Relaxed structures: SnSi2N4

Films of SnSi2N4 with (010) faces were cut to different thicknesses. Each has the bulk's composition, and bare surfaces. Indices refer to the conventional cell of the ordered crystal (P21/m). The in-plane lattice was held at the bulk's, and all atoms relaxed.

The (010) surface of SnSi2N4 (P21/m), 4.6 Å film, relaxed in r2SCAN (VASP):
21
Lattice="8.093 -0.0069 0 -3.8642 6.9588 0 0 0 16.0573" pbc="T T F"
N 4.109 2.094 6.176
N -1.084 2.199 6.34
Sn 4.134 4.232 6.435
N 2.343 5.011 6.485
N -1.415 6.622 6.556
Si 2.711 1.243 6.741
Si 5.629 1.418 6.668
N 5.394 0.358 8.029
N 1.962 2.12 8.029
Sn -0.09 2.773 8.029
N 5.418 4.504 8.029
N 0.134 4.81 8.029
Si 1.72 5.525 8.029
Si -1.375 5.717 8.029
Si 2.711 1.243 9.317
Si 5.629 1.418 9.389
N -1.415 6.622 9.501
Sn 4.134 4.232 9.623
N 2.343 5.011 9.573
N -1.084 2.199 9.717
N 4.109 2.094 9.881

The (010) surface of SnSi2N4 (P21/m), 4.6 Å film, relaxed in PBEsol (VASP):
21
Lattice="8.1098 -0.0028 0 -3.8687 6.9654 0 0 0 16.0573" pbc="T T F"
N 4.119 2.104 6.165
N -1.076 2.203 6.329
Sn 4.139 4.236 6.443
N 2.353 5.027 6.472
N -1.425 6.623 6.544
Si 2.723 1.245 6.745
Si 5.642 1.427 6.67
N 5.385 0.357 8.029
N 1.968 2.142 8.029
Sn -0.097 2.774 8.029
N 5.447 4.489 8.029
N 0.139 4.814 8.029
Si 1.735 5.527 8.029
Si -1.378 5.725 8.029
Si 2.723 1.245 9.313
Si 5.642 1.427 9.388
N -1.425 6.623 9.513
Sn 4.139 4.236 9.615
N 2.353 5.027 9.585
N -1.076 2.203 9.728
N 4.119 2.104 9.892

The (010) surface of SnSi2N4 (P21/m), 6.1 Å film, relaxed in r2SCAN (VASP):
28
Lattice="8.093 -0.0069 0 -3.8642 6.9588 0 0 0 17.5859" pbc="T T F"
N -1.259 2.28 6.245
N 4.061 2.089 6.282
Sn 4.188 4.171 6.534
N 2.363 4.833 6.481
N -1.353 6.683 6.58
Si 5.562 1.397 6.755
Si 2.679 1.291 6.89
Sn -0.112 2.814 7.781
Si 1.739 5.468 7.923
N 5.553 0.277 8.04
Si -1.351 5.747 7.968
N 1.771 2.023 8.109
N 5.391 4.663 8.071
N 0.121 4.825 8.051
N 4.107 2.127 9.535
N -1.162 2.289 9.515
N 2.458 4.929 9.477
N -1.324 6.675 9.546
Si 5.579 1.205 9.618
Si 2.49 1.484 9.663
Sn 4.34 4.138 9.805
Si 1.549 5.661 10.696
Si -1.333 5.555 10.83
N 5.582 0.269 11.006
N 1.866 2.119 11.105
Sn 0.041 2.781 11.052
N 5.488 4.672 11.341
N 0.167 4.863 11.304

The (010) surface of SnSi2N4 (P21/m), 6.1 Å film, relaxed in PBEsol (VASP):
28
Lattice="8.1098 -0.0028 0 -3.8687 6.9654 0 0 0 17.5859" pbc="T T F"
N -1.281 2.316 6.24
N 4.063 2.097 6.26
Sn 4.207 4.171 6.538
N 2.38 4.832 6.472
N -1.339 6.685 6.566
Si 5.564 1.409 6.76
Si 2.684 1.297 6.893
Sn -0.126 2.822 7.784
Si 1.761 5.466 7.925
N 5.566 0.274 8.042
Si -1.343 5.758 7.971
N 1.758 2.033 8.107
N 5.415 4.668 8.073
N 0.134 4.83 8.067
N 4.107 2.133 9.519
N -1.174 2.294 9.513
N 2.483 4.93 9.479
N -1.324 6.688 9.544
Si 5.584 1.205 9.615
Si 2.48 1.496 9.661
Sn 4.367 4.141 9.802
Si 1.557 5.666 10.693
Si -1.323 5.554 10.826
N 5.58 0.278 11.019
Sn 0.034 2.792 11.048
N 1.861 2.131 11.114
N 5.522 4.647 11.346
N 0.178 4.866 11.325

The (010) surface of SnSi2N4 (P21/m), 7.6 Å film, relaxed in r2SCAN (VASP):
35
Lattice="8.093 -0.0069 0 -3.8642 6.9588 0 0 0 19.1146" pbc="T T F"
N -1.226 2.217 6.248
N 4.067 2.111 6.256
Sn 4.257 4.218 6.37
N 2.406 4.818 6.573
N -1.341 6.713 6.609
Si 5.553 1.389 6.736
Si 2.673 1.332 6.864
Sn -0.171 2.822 7.841
N 5.5 0.277 8.043
N 5.49 4.588 7.955
N 0.15 4.824 8.023
Si 1.754 5.474 8.015
Si -1.31 5.766 8.004
N 1.768 2.083 8.084
Si 5.576 1.188 9.557
Si 2.463 1.465 9.557
N 4.098 2.112 9.557
N -1.099 2.152 9.557
Sn 4.325 4.164 9.557
N 2.52 5.099 9.557
N -1.406 6.664 9.557
N 1.768 2.083 11.031
N 5.5 0.277 11.071
N 0.15 4.824 11.092
Si 1.754 5.474 11.099
Si -1.31 5.766 11.111
N 5.49 4.588 11.16
Sn -0.171 2.822 11.273
Si 2.673 1.332 12.251
Si 5.553 1.389 12.379
N 2.406 4.818 12.542
N -1.341 6.713 12.506
Sn 4.257 4.218 12.744
N 4.067 2.111 12.859
N -1.226 2.217 12.866

The (010) surface of SnSi2N4 (P21/m), 7.6 Å film, relaxed in PBEsol (VASP):
35
Lattice="8.1098 -0.0028 0 -3.8687 6.9654 0 0 0 19.1146" pbc="T T F"
N 4.07 2.117 6.24
N -1.239 2.241 6.237
Sn 4.281 4.217 6.375
N 2.426 4.819 6.559
N -1.35 6.719 6.597
Si 5.559 1.399 6.739
Si 2.675 1.34 6.869
Sn -0.189 2.832 7.842
N 5.507 0.272 8.042
N 5.526 4.577 7.96
N 0.161 4.83 8.02
Si 1.776 5.47 8.01
Si -1.305 5.777 8.005
N 1.758 2.103 8.084
Si 5.583 1.185 9.557
Si 2.458 1.477 9.557
N -1.101 2.146 9.557
N 4.102 2.117 9.557
Sn 4.346 4.168 9.557
N 2.542 5.103 9.557
N -1.408 6.676 9.557
N 1.758 2.103 11.031
N 5.507 0.272 11.073
N 0.161 4.83 11.094
Si 1.776 5.47 11.105
Si -1.305 5.777 11.11
N 5.526 4.577 11.155
Sn -0.189 2.832 11.272
Si 2.675 1.34 12.245
Si 5.559 1.399 12.376
N -1.35 6.719 12.518
N 2.426 4.819 12.555
Sn 4.281 4.217 12.74
N 4.07 2.117 12.874
N -1.239 2.241 12.877
